Computed properties of Sr2AgAs (Fm-3m)

The starting structure is a calculated one from the Alexandria database (agm002136486).

Method
We optimised the atoms and lattice with plane-wave r2SCAN in VASP, keeping the symmetry. We then ran PBEsol+SOC (GPAW) on the result. For comparison we relaxed it with PBEsol (Quantum ESPRESSO).

Computing times, on virtual CPUs of a shared Intel Xeon server
Method | k-points | One run
r2SCAN (VASP) | 6×6×6 | not given
PBEsol (Quantum ESPRESSO) | 6×6×6 | not given
PBEsol+SOC (GPAW) | 6×6×6 | 34 s on 2 CPUs
r2SCAN+D3(BJ) (GPAW) | 6×6×6 | 81 s on 2 CPUs
HSE03 (VASP) | 4×4×4 | not given
HSE06 (VASP) | 4×4×4 | not given
One run is the wall time to compute the 4-atom cell from scratch, at fixed geometry with those k-points, plus any analysis of its bands, orbitals and charges, which differs between methods.

A mobility here is the drift mobility that phonons alone allow, with no impurities, defects or alloy disorder; a Hall mobility can be 0.6 to 2 times that. It is from the Boltzmann equation at the r2SCAN geometry, with bands fitted to a separate HSE06 run and spin–orbit coupling added. The phonons and couplings are PBEsol's, as the program for them takes no meta-GGA. The phonons are adjusted to match the speeds of sound and zone-centre vibrations of r2SCAN (VASP), and PBEsol's permittivity is lowered by a rule tuned to measured ones. In tests with r2SCAN the mobility was 0.7 to 1.2 times the highest measured one for the purest crystals (Si, Ge, GaAs and InP). Across 33 crystals this ratio was typically 1.3, as it was with PBEsol, and between 0.8 and 5 in four cases out of five. A change of under about 10% can be numerical.

Structure
The crystal is cubic (Fm-3m). Its primitive cell in fractional coordinates:
a, b, c = 5.418, 5.418, 5.418 Å; α, β, γ = 60°, 60°, 60°
As 0.5 0.5 0.5
Sr 0.25 0.25 0.25
Sr 0.75 0.75 0.75
Ag 0 0 0

Properties
Property | Method and value
Band gap (eV) | r2SCAN gives 0.24, PBEsol gives 0.00, PBEsol+SOC gives 0.03
Formation energy (eV/atom) | r2SCAN gives −0.828, PBEsol gives −0.714
Volume per atom (Å³) | r2SCAN gives 28.12, PBEsol gives 26.94
Electron mobility at 300 K (mean over directions), in cm²/(V s) | r2SCAN gives 442

Stability
At 0 K, r2SCAN finds no imaginary vibration at the zone centre.